Monoclinic Hf3Co2Cu2Sn4 from first principles

The starting structure is that of Tm3Cu4Sn4 (C2/m), with the Cu on one of its sites replaced by Co, and Tm replaced by Hf.

VASP relaxed the atoms and the lattice in PBE, with PBE PAW potentials (Co, Cu, Sn_d, Hf_pv), a 520 eV cutoff, Gaussian smearing of 0.1 eV and 6×4×6 k-points along the computed cell's own vectors. The spins are collinear and spin–orbit coupling is left out, so no moment has an orbital part. An atom's moment is the part within a sphere round it, so the atoms' moments needn't add up to the cell's. In a test, a search of spin orders like the one below ended with antiparallel spins for three in four known antiferromagnets, and with parallel ones for seven in eight ferromagnets.

Computing times, on virtual CPUs of a shared server
Method | k-points | Work | Runs | Total CPU time
PBE (VASP) | 6×4×6 | 1 cell of 11 atoms, relaxed | 6 | 8.8 h
A total includes any relaxation, mostly from another method's geometry, and further runs for band edges, spin states, other properties or references, whose cells and meshes can differ.

The PBE formation energy is against the pure elements, each relaxed by the same method, and has no fitted corrections. In a test on known compounds, such values lay typically 0.05 eV per atom from measured enthalpies, and over 0.18 in one case of ten. It doesn't show whether the crystal is stable against other compounds.

The crystal is monoclinic, C2/m (No. 12), with a = 15.217 Å, b = 4.180 Å, c = 6.730 Å, β = 110.3°. These and the sites are of the conventional cell, and the computed one has 11 atoms.

Element | Site | Position | Spin moment in PBE (μB)
Co | 4i | 0.3055, 0, 0.0991 | 0.34
Cu | 4i | 0.3556, 0, 0.5318 | 0.00
Sn | 4i | 0.2154, 0, 0.6938 | 0.00
Sn | 4i | 0.4812, 0, 0.1907 | 0.00
Hf | 2c | 0, 0, 1/2 | −0.01
Hf | 4i | 0.1336, 0, 0.1132 | −0.02

Property | Method and value
Net spin moment of the 11-atom cell | PBE gives 0.64 μB
Formation energy | PBE gives −0.202 eV/atom
Volume | PBE gives 18.24 Å³ per atom

In PBE the state given has parallel spins, and no gap or one of under 0.1 eV. Its spins started with sizes of 2.5 μB on Co. The crystal was first relaxed from a start with parallel spins, and two other patterns of signs were then tried at that geometry. The first state is the one given. The nearest other had no atom with a moment of 0.1 μB or more, with a net moment of 0.00 μB for this cell, and lay 7 meV per atom of Co above it. So small a difference leaves the true order open. The relaxation kept the symmetry of the atoms and their starting spins. Any distortions of under 0.02 Å were then averaged out.